Sc8AsP5Te2 (Immm)

This crystal was built from Sc4As3S (Cmmm) by replacing 83.3% of the As by P in an ordered pattern, then replacing S by Te.

Method
Our DFT code relaxed the cell in r2SCAN, with our DFT code's soft PAW datasets, plane waves to 500 eV, Gaussian smearing of 0.1 eV. A copy was also relaxed with the hybrid HSE06 (our DFT code), PBEsol (our DFT code) and the machine-learned potential SevenNet-l3i5.

Computing times, on virtual CPUs of a shared AMD EPYC server
Method | k-points | One run
r2SCAN (our DFT code) | 6×6×6 | 2.9 min on 1 CPU
r2SCAN (VASP) | 6×6×6 | not given
PBEsol (our DFT code) | 6×6×6 | 1.9 min on 1 CPU
r2SCAN+SOC (our DFT code) | 6×6×6 | 5.2 min on 4 CPUs
MS1 (VASP) | 6×6×6 | not given
HSEsol (our DFT code) | 6×6×6 | 87 s on 16 CPUs
HSE06 (our DFT code) | 6×6×6 | 88 s on 16 CPUs
SevenNet-l3i5 | n/a | under 1 s on 1 CPU
One run is the wall time to compute the 16-atom cell from scratch, at fixed geometry with those k-points, plus any analysis of its bands, orbitals and charges, which differs between methods.

The formation energy's elemental references include orthorhombic P. HSE06 tends to make a metal's bands too wide and its moments too large, so a GGA is often nearer to measurement. The density of states is a broadened average over interpolated bands, and can be 20% or more from the value at the Fermi level itself.

Structure
The crystal is orthorhombic (Immm). Its primitive cell in POSCAR format:
Sc8AsP5Te2
1.0
0 0 7.7231
3.8897 -5.4771 3.8615
3.8897 5.4771 3.8615
Te Sc P As
2 8 5 1
Direct
0.25 0 0
0.75 0 0
0.7315 0.2719 0.2719
0.2246 0.2719 0.2719
0.2754 0.7281 0.7281
0.7685 0.7281 0.7281
0.75 0.7388 0.2612
0.25 0.7414 0.2586
0.75 0.2612 0.7388
0.25 0.2586 0.7414
0.75 0.5 0.5
0.75 0 0.5
0.25 0 0.5
0.75 0.5 0
0.25 0.5 0
0.25 0.5 0.5

Properties
Property | r2SCAN | HSE06 | PBEsol | SevenNet-l3i5
Formation energy (eV/atom) | −1.602 | −1.593 | −1.449 | −1.392
Volume per atom (Å³) | 20.57 | 20.37 | 19.81 | 20.61
Bulk modulus (GPa) | n/a | n/a | n/a | 83
Density of states within 0.4 eV of E_F (states/eV per atom) | 0.28 | 0.23 | 0.28 | n/a

It has no band gap in r2SCAN, and the states at the Fermi level are mainly Sc d. It has none in HSEsol or HSE06 either.

Stability
At 0 K, SevenNet-l3i5 finds no imaginary vibration at the zone centre.